Relaxed structures: Sb2Te3

Sheets with different numbers of (0001) layers were taken from layered Sb2Te3, stacked as in the bulk. Each sheet stands free in vacuum, and its atoms and in-plane lattice relaxed.

A sheet of Sb2Te3 (R-3m), 1 layer, relaxed in r2SCAN+D3(BJ) (VASP):
5
Lattice="4.2599 0 0 -2.13 3.6892 0 0 0 20.3068" pbc="T T F"
Te 0 2.459 6.463
Sb 2.13 1.23 8.167
Te 0 0 10.153
Sb 0 2.459 12.14
Te 2.13 1.23 13.844

A sheet of Sb2Te3 (R-3m), 2 layers, relaxed in r2SCAN+D3(BJ) (VASP):
10
Lattice="4.2681 0 0 -2.1341 3.6963 0 0 0 30.2468" pbc="T T F"
Te 0 2.464 6.262
Sb 2.134 1.232 7.957
Te 0 0 9.943
Sb 0 2.464 11.919
Te 2.134 1.232 13.629
Te 0 0 16.617
Sb 0 2.464 18.328
Te 2.134 1.232 20.304
Sb 0 0 22.289
Te 0 2.464 23.985

A sheet of Sb2Te3 (R-3m), 3 layers, relaxed in r2SCAN+D3(BJ) (VASP):
15
Lattice="4.2713 0 0 -2.1356 3.699 0 0 0 40.1868" pbc="T T F"
Te 0 2.466 6.062
Sb 2.136 1.233 7.756
Te 0 0 9.741
Sb 0 2.466 11.715
Te 2.136 1.233 13.424
Te 0 0 16.413
Sb 0 2.466 18.116
Te 2.136 1.233 20.093
Sb 0 0 22.071
Te 0 2.466 23.774
Te 2.136 1.233 26.763
Sb 0 0 28.472
Te 0 2.466 30.446
Sb 2.136 1.233 32.431
Te 0 0 34.125
